TaNbS4 (C2/m)

This crystal was derived from TaS2 (P63/mmc) by replacing 50% of the Ta by Nb in an ordered pattern.

r2SCAN+D3(BJ): meta-GGA DFT (VASP), gave the structure
rev-vdW-DF2: plane-wave DFT (VASP), relaxed for itself

Computing times, on virtual CPUs of a shared Intel Xeon server
Method | k-points | One run
r2SCAN+D3(BJ) (VASP) | 9×9×9 | not given
rev-vdW-DF2 (VASP) | 9×9×9 | not given
MS-PBEl (VASP) | 9×9×9 | not given
PBEsol+DMFT (w2dynamics) | 10×6×10 | 24 min on 8 CPUs
One run is the wall time to compute the 12-atom cell from scratch, at fixed geometry with those k-points, plus any analysis of its bands, orbitals and charges, which differs between methods. DMFT's k-points and times are for primitive cells, which can have fewer atoms, and one run covers its bands and all the iterations of its loop.

The formation energy's elemental references include the S8 molecule. The density of states is a broadened average over interpolated bands, and can be 20% or more from the value at the Fermi level itself.

Property | r2SCAN+D3(BJ) | rev-vdW-DF2
Formation energy (eV/atom) | −1.272 | −1.213
Volume per atom (Å³) | 19.20 | 18.98
Density of states within 0.4 eV of E_F (states/eV per atom) | 0.60 | 0.67

It has no band gap in r2SCAN+D3(BJ), and the states at the Fermi level are mainly Nb d, Ta d and S p. Dynamical mean-field theory (PBEsol+DMFT in w2dynamics; U = 3 eV and J = 0.48 eV on Nb d; a static U of 3 eV on S p) describes the paramagnet at 600 K. Such results depend on U and J, and some true Mott insulators stay metals. The paramagnet is a Fermi liquid. It has a mass enhancement of 1.1 and no large unscreened d moment.

A sample of this composition has been made, with a cell that fits R3m (Hotje et al., 2005).

Its r2SCAN+D3(BJ) energy of mixing from TaS2 and NbS2 in the P63/mmc structure is −4 meV/atom.

Monoclinic, C2/m (No. 12), with a = 24.704 Å, b = 3.323 Å, c = 5.772 Å, β = 103.5°
S 4i (0.8114, 0, 0.145), 4i (0.3095, 0, 0.643), 4i (0.5595, 0, 0.226), 4i (0.0615, 0, 0.729)
Nb 4i (0.1250, 0, 0.133)
Ta 4i (0.3750, 0, 0.384)